Sc6Bi2SbS3 (C2/m)

Sc6Bi2SbS3 was built from Sc2BiSe (R-3m) by replacing 33.3% of the Bi by Sb in an ordered pattern, then replacing Se by S.

We optimised the atoms and lattice with plane-wave r2SCAN in our DFT code, keeping the symmetry. We then ran the hybrid HSE06 (our DFT code) on the result. For comparison we relaxed it with PBEsol (our DFT code) and the machine-learned potential PET-OMat-S.

Computing times, on virtual CPUs of a shared AMD EPYC server
Method | k-points | One run
r2SCAN (our DFT code) | 5×5×5 | 73 s on 1 CPU
r2SCAN (VASP) | 5×5×5 | not given
PBEsol (our DFT code) | 5×5×5 | 48 s on 1 CPU
r2SCAN+SOC (our DFT code) | 5×5×5 | 93 s on 2 CPUs
HSE06 (our DFT code) | 5×5×5 | 65 s on 6 CPUs
HSE03 (our DFT code) | 5×5×5 | 62 s on 6 CPUs
PET-OMat-S | n/a | under 1 s on 1 CPU
One run is the wall time to compute the 12-atom cell from scratch, at fixed geometry with those k-points, plus any analysis of its bands, orbitals and charges, which differs between methods.

The formation energy's elemental references include the S8 molecule. HSE06 tends to make a metal's bands too wide and its moments too large, so a GGA is often nearer to measurement. The density of states is a broadened average over interpolated bands, and can be 20% or more from the value at the Fermi level itself.

data_Sc6Bi2SbS3
_symmetry_space_group_name_H-M 'C2/m'
_symmetry_Int_Tables_number 12
_cell_length_a 6.749
_cell_length_b 11.688
_cell_length_c 6.983
_cell_angle_alpha 90
_cell_angle_beta 108.81
_cell_angle_gamma 90
loop_
_atom_site_label
_atom_site_fract_x
_atom_site_fract_y
_atom_site_fract_z
Sc1 0.2331 0 0.714
Sc2 0.2596 0.1643 0.2862
S1 0 0.1679 0.5
S2 0 0.5 0.5
Sb1 0 0 0
Bi1 0 0.3335 0

At 0 K, PET-OMat-S finds no imaginary vibration in a supercell of 48 atoms.

Property | Method and value
Formation energy (eV/atom) | r2SCAN gives −1.474, PBEsol gives −1.368, PET-OMat-S gives −1.247
Volume per atom (Å³) | r2SCAN gives 21.73, PBEsol gives 20.88, PET-OMat-S gives 21.90
Bulk modulus (GPa) | PET-OMat-S gives 75
Density of states within 0.4 eV of E_F (states/eV per atom) | r2SCAN gives 0.47, HSE06 gives 0.38, PBEsol gives 0.54

It has no band gap in r2SCAN, and the states at the Fermi level are mainly Sc d. It has none in HSE06 or HSE03 either.